Computed properties of HfPbSe3Te (P3m1)

HfPbSe3Te was derived from HfSnSe3Te (P3m1; itself made from HfSe2 by substitution) by replacing Sn by Pb.

How was it computed?
Our DFT code relaxed the cell in rVV10, with our DFT code's soft PAW datasets, plane waves to 420 eV, Gaussian smearing of 0.1 eV. A copy was also relaxed with the hybrid HSE06+D3(BJ) (our DFT code) and r2SCAN+D3(BJ) (our DFT code).

Computing times, on virtual CPUs of a shared Intel Xeon server
Method | k-points | One run
rVV10 (our DFT code) | 11×11×3 | 71 s on 1 CPU
r2SCAN+D3(BJ) (our DFT code) | 11×11×3 | 86 s on 1 CPU
HISS (our DFT code) | 6×6×2 | 2 min on 2 CPUs
HSE06+D3(BJ) (our DFT code) | 9×9×3 | 1.8 min on 6 CPUs
HSE06+D3(BJ) (VASP) | 6×6×2 | not given
One run is the wall time to compute the 6-atom cell from scratch, at fixed geometry with those k-points, plus any analysis of its bands, orbitals and charges, which differs between methods.

HSE06+D3(BJ) (our DFT code): In tests on layered crystals, this functional made a layer's own lattice about 1% too small, and put the layers about 3% too close. HSE06+D3(BJ) tends to make a metal's bands too wide and its moments too large, so a GGA is often nearer to measurement. The density of states is a broadened average over interpolated bands, and can be 20% or more from the value at the Fermi level itself. The geometry comes from the rVV10 functional, which tends to make lattice constants too large, by up to about 3%.

Where are the atoms?
The crystal is trigonal (P3m1). Its primitive cell in POSCAR format:
HfPbSe3Te
1.0
3.9759 0 0
-1.988 3.4432 0
0 0 12.5936
Se Pb Te Hf
3 1 1 1
Direct
0.6667 0.3333 0.3651
0.6667 0.3333 0.872
0.3333 0.6667 0.6395
0 0 0.5027
0.3333 0.6667 0.1337
0 0 0.9871

What does the calculation predict?
Formation energy (eV/atom): rVV10 gives −0.512, HSE06+D3(BJ) gives −0.646, r2SCAN+D3(BJ) gives −0.692
Volume per atom (Å³): rVV10 gives 28.73, HSE06+D3(BJ) gives 25.98, r2SCAN+D3(BJ) gives 27.99
Bulk modulus (GPa): rVV10 gives 32, r2SCAN+D3(BJ) gives 30
Density of states at E_F (states/eV per atom): rVV10 gives 0.31, HSE06+D3(BJ) gives 0.11, r2SCAN+D3(BJ) gives 0.16

It has no band gap in rVV10, and the states at the Fermi level are mainly Se p. It has none in HSE06+D3(BJ) either.

What is known of its stability?
At 0 K, rVV10 finds no imaginary vibration at the zone centre.